CeLaTa2Se2 (P4mm)

CeLaTa2Se2 was derived from CeLaTa2Te2 (P4mm; itself made from LaSbTe by substitution) by replacing Te by Se.

Method
Structure relaxed by PBE in the program GPAW. Also run on that structure: r2SCAN (GPAW). Relaxed separately: the machine-learned potential SevenNet-l3i5.

Computing times, on virtual CPUs of a shared server
Method | k-points | One run
PBE (GPAW) | 9×9×4 | 11 min on 4 CPUs
r2SCAN (GPAW) | 9×9×4 | 53 min on 2 CPUs
SevenNet-l3i5 | n/a | under 1 s on 1 CPU
One run is the wall time to compute the 6-atom cell from scratch, at fixed geometry with those k-points, plus any analysis of its bands, orbitals and charges, which differs between methods.

The density of states is a broadened average over interpolated bands, and can be 20% or more from the value at the Fermi level itself.

Structure
data_CeLaTa2Se2
_symmetry_space_group_name_H-M 'P4mm'
_symmetry_Int_Tables_number 99
_cell_length_a 3.998
_cell_length_b 3.998
_cell_length_c 9.787
_cell_angle_alpha 90
_cell_angle_beta 90
_cell_angle_gamma 90
loop_
_atom_site_label
_atom_site_fract_x
_atom_site_fract_y
_atom_site_fract_z
Se1 0 0 0.3821
Se2 0.5 0.5 0.7579
La1 0.5 0.5 0.2639
Ce1 0 0 0.6864
Ta1 0 0.5 0.9549

Properties
Method | Formation energy (eV/atom) | Volume per atom (Å³) | Density of states at E_F (states/eV per atom)
PBE | −0.604 | 26.08 | 1.35
SevenNet-l3i5 | −0.639 | 26.10 | n/a
r2SCAN | n/a | n/a | 1.20

It has no band gap in PBE, and the states at the Fermi level are mainly Ce f and Ta d.

Stability
At 0 K, SevenNet-l3i5 finds almost no stiffness against one strain.